Li4CuNCl2 (Immm)

The starting structure is a calculated one, made by putting other elements into a structure from the Materials Project or the Crystallography Open Database and relaxing it with the learned potential PET-OMat.

Method
Structure relaxed by r2SCAN in the program VASP. Also run on that structure: G0W0@r2SCAN (VASP).

Computing times, on virtual CPUs of a shared Intel Xeon server
Method | k-points | One run
r2SCAN (VASP) | 7×7×7 | not given
MS2 (GPAW) | 7×7×7 | 8.6 min on 4 CPUs
MGGAC (VASP) | 7×7×7 | not given
HSE06 (Quantum ESPRESSO) | 4×4×4 | not given
DD-r2SCANH (VASP) | 4×4×4 | not given
G0W0@r2SCAN (VASP) | 4×4×4 | not given
One run is the wall time to compute the 8-atom cell from scratch, at fixed geometry with those k-points, plus any analysis of its bands, orbitals and charges, which differs between methods. One run of DD-r2SCANH (VASP) leaves out the run for its permittivity.

The G0W0@r2SCAN gap is rough, as its basis and k-mesh aren't fully converged. For the thermal conductivity, force constants were fitted to randomly displaced supercells, with k-meshes of their own, for the phonons' Boltzmann equation with three-phonon, four-phonon and isotope scattering. The crystal is perfect, ordered and at its 0 K volume, and conduction and scattering by electrons are left out. With r2SCAN or PBEsol, half of about 90 measured crystals came within a fifth and nine in ten within a factor of 2, not counting the softest and most anharmonic, for which no value is given. Heat that tunnels between modes is added, by Wigner's formula. Where no program gave Born charges under r2SCAN, PBEsol's were used, which in eleven tests changed a value by up to 4%. Where vibrations are sensitive to thermal motion, as here, PBEsol has typically come out a sixth too low. A learned potential lacks long-range dipole forces, and is typically 10 to 25% from DFT.

Structure
{"space_group": "Immm (No. 71)", "abc_angstrom": [3.626, 5.888, 11.564], "angles": [90, 90, 90], "sites": [["Li", "8l", 0, 0.2745, 0.3727], ["N", "2b", 0.5, 0, 0], ["Cl", "4j", 0, 0.5, 0.1853], ["Cu", "2a", 0, 0, 0]]}

Stability
At 0 K, PBEsol in the program Quantum ESPRESSO finds no imaginary vibration at the zone centre.

Properties
Property | r2SCAN | G0W0@r2SCAN
Band gap (eV) | 1.50 | 2.21
Formation energy (eV/atom) | −1.218 | n/a
Volume per atom (Å³) | 15.43 | n/a
Mean lattice thermal conductivity at 300 K (W/(m K)) | 2.72 | n/a

In r2SCAN the valence edge is mainly Cu d and N p. The hybrid DD-r2SCANH in the program VASP disagrees on the band gap, giving 3.21 eV.